Trigonal LiInNF from first principles

This crystal was modelled from CuInNF (R3m; itself made from CdO by substitution) by replacing Cu by Li.

How was it computed?
Structure relaxed by PBE+D3(BJ) in the program VASP.

Computing times, on virtual CPUs of a shared server
Method | k-points | One run
PBE+D3(BJ) (VASP) | 12×12×12 | 2.7 min on 1 CPU
One run is the wall time to compute the 4-atom cell from scratch, at fixed geometry with those k-points, plus any analysis of its bands, orbitals and charges, which differs between methods.

A machine-learned potential finds that this structure, once disturbed, distorts and gains at least 119 meV per atom.

Where are the atoms?
The crystal is trigonal (R3m). Its primitive cell in extended XYZ format, in Å:
4
Lattice="-1.7036 2.9508 0 1.7036 2.9508 0 1.7036 -0.9836 -5.0854" pbc="T T T"
N 1.704 2.951 -4.025
F 0 1.967 -1.583
Li 0 3.934 -2.38
In 0 1.967 -4.724

Li has 3 F at 2.12 Å; In has 3 N at 2.09 Å.

What does the calculation predict?
Property | PBE+D3(BJ)
Band gap (eV) | 0.90
Formation energy (eV/atom) | −1.146
Volume per atom (Å³) | 12.78
Harmonic-mean electron mass (m_e) | 0.218

In PBE+D3(BJ) the gap is direct; the valence edge is mainly N p.